Monoclinic Hf5TeS3 from first principles

This crystal was modelled from Zr5Te4 (I4/m) by replacing 75% of the Te by S in an ordered pattern, then replacing Zr by Hf.

Method
We optimised the atoms and lattice with plane-wave r2SCAN in VASP, keeping the symmetry. For comparison we relaxed it with PBEsol (VASP) and the machine-learned potential PET-MAD-S 1.6.

Computing times, on virtual CPUs of a shared Intel Xeon server
Method | k-points | One run
r2SCAN (VASP) | 9×9×9 | not given
r2SCAN (GPAW) | 9×9×9 | 21 min on 8 CPUs
PBEsol (VASP) | 9×9×9 | not given
SCAN (VASP) | 9×9×9 | not given
SCAN+rVV10 (VASP) | 9×9×9 | not given
PET-MAD-S 1.6 | n/a | under 1 s on 1 CPU
One run is the wall time to compute the 9-atom cell from scratch, at fixed geometry with those k-points, plus any analysis of its bands, orbitals and charges, which differs between methods.

The formation energy's elemental references include the S8 molecule. The density of states is a broadened average over interpolated bands, and can be 20% or more from the value at the Fermi level itself.

Structure
The crystal is monoclinic (Cm). Its primitive cell in JSON:
{"lattice_angstrom": [[0.0, 0.0, -3.4822], [4.9391, -5.275, -1.7411], [-5.0159, -5.3522, 1.7411]], "species": ["Hf", "Hf", "Hf", "Hf", "Hf", "Te", "S", "S", "S"], "fractional": [[0.9992, 0.9993, 0.9977], [0.6364, 0.0501, 0.323], [0.3734, 0.9242, 0.6709], [0.7091, 0.6631, 0.0814], [0.3012, 0.3399, 0.9422], [0.6972, 0.2534, 0.6479], [0.2711, 0.7794, 0.3216], [0.9487, 0.3041, 0.2014], [0.0637, 0.6865, 0.8139]]}

Properties
Property | Method and value
Formation energy (eV/atom) | r2SCAN gives −1.114, PBEsol gives −1.097, PET-MAD-S 1.6 gives −1.112
Volume per atom (Å³) | r2SCAN gives 20.47, PBEsol gives 19.89, PET-MAD-S 1.6 gives 20.51
Bulk modulus (GPa) | PET-MAD-S 1.6 gives 93
Density of states at E_F (states/eV per atom) | r2SCAN gives 0.46, PBEsol gives 0.48

It has no band gap in r2SCAN, and the states at the Fermi level are mainly Hf d.

Stability
At 0 K, PET-MAD-S 1.6 finds no imaginary vibration in a supercell of 18 atoms.